InGaAl2SbAs3 (Pm)

InGaAl2SbAs3 was built from InGaAl2Sb4 (Pm; itself made from GaSb by substitution) by replacing 75% of the Sb by As in an ordered pattern.

Structure relaxed by PBEsol in the program VASP. Relaxed separately: the machine-learned potential PET-OMat-S.

Computing times, on virtual CPUs of a shared server
Method | k-points | One run
PBEsol (VASP) | 3×5×3 | 94 s on 1 CPU
PET-OMat-S | n/a | under 1 s on 1 CPU
One run is the wall time to compute the 8-atom cell from scratch, at fixed geometry with those k-points, plus any analysis of its bands, orbitals and charges, which differs between methods.

data_InGaAl2SbAs3
_symmetry_space_group_name_H-M 'Pm'
_symmetry_Int_Tables_number 6
_cell_length_a 7.23
_cell_length_b 4.157
_cell_length_c 7.231
_cell_angle_alpha 90
_cell_angle_beta 109.25
_cell_angle_gamma 90
loop_
_atom_site_label
_atom_site_fract_x
_atom_site_fract_y
_atom_site_fract_z
Al1 0.9924 0.5 0.4826
Al2 0.5024 0 0.4993
Ga1 0.513 0.5 0.005
In1 0.9892 0 0.0137
Sb1 0.1346 0.5 0.8636
As1 0.133 0 0.3932
As2 0.6104 0 0.8692
As3 0.6251 0.5 0.3734

In has 2 As at 2.59 and 2 Sb at 2.71 Å; Ga has 3 As at 2.50 to 2.52 and 1 Sb at 2.59 Å.

Property | Method and value
Formation energy (eV/atom) | PBEsol gives −0.223, PET-OMat-S gives −0.266
Volume per atom (Å³) | PBEsol gives 25.65, PET-OMat-S gives 26.63
Bulk modulus (GPa) | PBEsol gives 60, PET-OMat-S gives 54

It has no band gap in PBEsol.

At 0 K, PBEsol finds no imaginary vibration at the zone centre. Its PBEsol energy of mixing from InGaAl2Sb4 and InGaAl2As4 in the Pm structure is +38 meV/atom.